Relaxed structures: PdNi3Ge2Si2

Biaxial strain was applied to PdNi3Ge2Si2 in the (001) plane. Positive strain is tensile. Indices refer to the conventional cell of the ordered crystal (Pm). The atoms and the rest of the lattice relaxed, so that the only stress is the imposed one.

PdNi3Ge2Si2 (Pm), -0.5% biaxial strain in the (001) plane, relaxed in PBEsol (GPAW):
{"group": "Pm", "cell": {"a": 5.326, "b": 3.385, "c": 5.828, "beta": 90.47}, "sites": [["Ge", "1a", 0.6895, 0, 0.0929], ["Ge", "1b", 0.8323, 0.5, 0.5747], ["Ni", "1a", 0.0128, 0, 0.8178], ["Ni", "1b", 0.0002, 0.5, 0.1901], ["Ni", "1b", 0.483, 0.5, 0.3062], ["Pd", "1a", 0.4958, 0, 0.6872], ["Si", "1a", 0.1818, 0, 0.4016], ["Si", "1b", 0.3046, 0.5, 0.9294]]}

PdNi3Ge2Si2 (Pm), -1% biaxial strain in the (001) plane, relaxed in PBEsol (GPAW):
{"group": "Pm", "cell": {"a": 5.299, "b": 3.368, "c": 5.859, "beta": 90.5}, "sites": [["Ge", "1a", 0.6891, 0, 0.0918], ["Ge", "1b", 0.8328, 0.5, 0.5736], ["Ni", "1a", 0.0123, 0, 0.8178], ["Ni", "1b", 0.4833, 0.5, 0.3064], ["Ni", "1b", 0.9999, 0.5, 0.1904], ["Pd", "1a", 0.4958, 0, 0.6876], ["Si", "1a", 0.1823, 0, 0.402], ["Si", "1b", 0.3044, 0.5, 0.9304]]}

PdNi3Ge2Si2 (Pm), -1.5% biaxial strain in the (001) plane, relaxed in PBEsol (GPAW):
{"group": "Pm", "cell": {"a": 5.273, "b": 3.351, "c": 5.89, "beta": 90.53}, "sites": [["Ge", "1a", 0.6886, 0, 0.0908], ["Ge", "1b", 0.8334, 0.5, 0.5725], ["Ni", "1a", 0.0119, 0, 0.8177], ["Ni", "1b", 0.4836, 0.5, 0.3064], ["Ni", "1b", 0.9997, 0.5, 0.1907], ["Pd", "1a", 0.4958, 0, 0.688], ["Si", "1a", 0.1829, 0, 0.4025], ["Si", "1b", 0.3042, 0.5, 0.9314]]}

PdNi3Ge2Si2 (Pm), -1.5% biaxial strain in the (001) plane, other dimensions held, relaxed in PBEsol (GPAW):
{"group": "Pm", "cell": {"a": 5.273, "b": 3.351, "c": 5.799, "beta": 90.44}, "sites": [["Ge", "1a", 0.688, 0, 0.0925], ["Ge", "1b", 0.834, 0.5, 0.5743], ["Ni", "1a", 0.0132, 0, 0.8184], ["Ni", "1b", 0.4826, 0.5, 0.3074], ["Ni", "1b", 0.9988, 0.5, 0.1891], ["Pd", "1a", 0.4969, 0, 0.6866], ["Si", "1a", 0.1809, 0, 0.4016], ["Si", "1b", 0.3057, 0.5, 0.9302]]}
